Monoclinic Sr2GeS3 from first principles

Sr2GeS3 was built from Sr2SnS3 (C2/c) by replacing Sn by Ge.

Method
Structure relaxed by HSE06 in our DFT code. Also run on that structure: G0W0@HSE06 (VASP). Relaxed separately: r2SCAN (our DFT code).

Computing times, on virtual CPUs of a shared AMD EPYC server
Method | k-points | One run
HSE06 (our DFT code) | 5×5×3 | 54 s on 4 CPUs
r2SCAN (our DFT code) | 5×5×3 | 72 s on 1 CPU
GLLB-SC (GPAW) | 5×5×3 | not given
TASK (VASP) | 5×5×3 | not given
DD-r2SCANH (VASP) | 3×3×2 | not given
G0W0@HSE06 (VASP) | 2×2×2 | not given
evGW0@PBEsol (VASP) | 2×2×2 | not given
One run is the wall time to compute the 12-atom cell from scratch, at fixed geometry with those k-points, plus any analysis of its bands, orbitals and charges, which differs between methods. One run of DD-r2SCANH (VASP) leaves out the run for its permittivity.

A machine-learned potential finds that this structure, once disturbed, distorts and gains at least 12 meV per atom. The G0W0@HSE06 gap is rough, as its basis and k-mesh aren't fully converged. The formation energy's elemental references include the S8 molecule.

Structure
data_Sr2GeS3
_symmetry_space_group_name_H-M 'C2/c'
_symmetry_Int_Tables_number 15
_cell_length_a 13.112
_cell_length_b 5.964
_cell_length_c 8.318
_cell_angle_alpha 90
_cell_angle_beta 108.49
_cell_angle_gamma 90
loop_
_atom_site_label
_atom_site_fract_x
_atom_site_fract_y
_atom_site_fract_z
S1 0 0.075 0.25
S2 0.159 0.4999 0.0796
Sr1 0.1682 0.0003 0.0841
Ge1 0 0.4722 0.25

Properties
Band gap (eV): HSE06 gives 3.11, G0W0@HSE06 gives 3.46, r2SCAN gives 2.69
Formation energy (eV/atom): HSE06 gives −1.575, r2SCAN gives −1.683
Volume per atom (Å³): HSE06 gives 25.70, r2SCAN gives 25.82
Harmonic-mean electron mass (m_e): r2SCAN gives 0.706

In HSE06 the gap is indirect. The self-consistent evGW0@PBEsol in the program VASP gives a band gap of 3.23 eV. Local-orbital WC in the program SIESTA disagrees on the harmonic-mean electron mass, giving 0.338 m_e.

Stability
At 0 K, PBEsol in our DFT code finds it unstable, with imaginary vibration at the zone centre (down to 67i cm⁻¹).